Crystal record: Ni4AgSe8 (F-43m)

This crystal was derived from Ni4CuSe8 (F-43m) by replacing Cu by Ag.

Our DFT code relaxed the cell in PBEsol, with our DFT code's soft PAW datasets, plane waves to 420 eV, Gaussian smearing of 0.1 eV. A copy was also relaxed with the hybrid HSE06 (our DFT code), the machine-learned potential PET-OMat-S and r2SCAN (VASP).

Computing times, on virtual CPUs of a shared AMD EPYC server
Method | k-points | One run
PBEsol (our DFT code) | 6×6×6 | 39 s on 1 CPU
r2SCAN (VASP) | 6×6×6 | not given
HLE17 (VASP) | 6×6×6 | not given
HSE06 (our DFT code) | 6×6×6 | 55 s on 16 CPUs
PET-OMat-S | n/a | under 1 s on 1 CPU
PBEsol+DMFT (w2dynamics) | 6×6×6 | not given
One run is the wall time to compute the 13-atom cell from scratch, at fixed geometry with those k-points, plus any analysis of its bands, orbitals and charges, which differs between methods. DMFT's k-points and times are for primitive cells, which can have fewer atoms, and one run covers its bands and all the iterations of its loop.

The properties listed below are for a state with no moment on Ni. HSE06 tends to make a metal's bands too wide and its moments too large, so a GGA is often nearer to measurement. The density of states is a broadened average over interpolated bands, and can be 20% or more from the value at the Fermi level itself.

data_Ni4AgSe8
_symmetry_space_group_name_H-M 'F-43m'
_symmetry_Int_Tables_number 216
_cell_length_a 10.07
_cell_length_b 10.07
_cell_length_c 10.07
_cell_angle_alpha 90
_cell_angle_beta 90
_cell_angle_gamma 90
loop_
_atom_site_label
_atom_site_fract_x
_atom_site_fract_y
_atom_site_fract_z
Ni1 0.122 0.122 0.378
Ag1 0 0 0
Se1 0.1422 0.1422 0.1422
Se2 0.1125 0.1125 0.6125

Method | Formation energy (eV/atom) | Volume per atom (Å³) | Bulk modulus (GPa) | Density of states within 0.4 eV of E_F (states/eV per atom)
PBEsol | −0.240 | 19.64 | n/a | 0.59
HSE06 | −0.257 | 20.18 | n/a | 0.41
PET-OMat-S | −0.227 | 20.71 | 58 | n/a
r2SCAN | −0.270 | 20.24 | n/a | 0.56

It has no band gap in PBEsol, and the states at the Fermi level are mainly Se p and Ni d. It has none in HSE06 either. Dynamical mean-field theory (PBEsol+DMFT in w2dynamics; U = 8.5 eV and J = 0.93 eV on Ni d; a static U of 3 eV on Se p) describes the paramagnet at 600 K. Such results depend on U and J, and some true Mott insulators stay metals. The paramagnet is a Fermi liquid. It has a mass enhancement of 1.1 and no large unscreened d moment.

At 0 K, PET-OMat-S finds no imaginary vibration at the zone centre.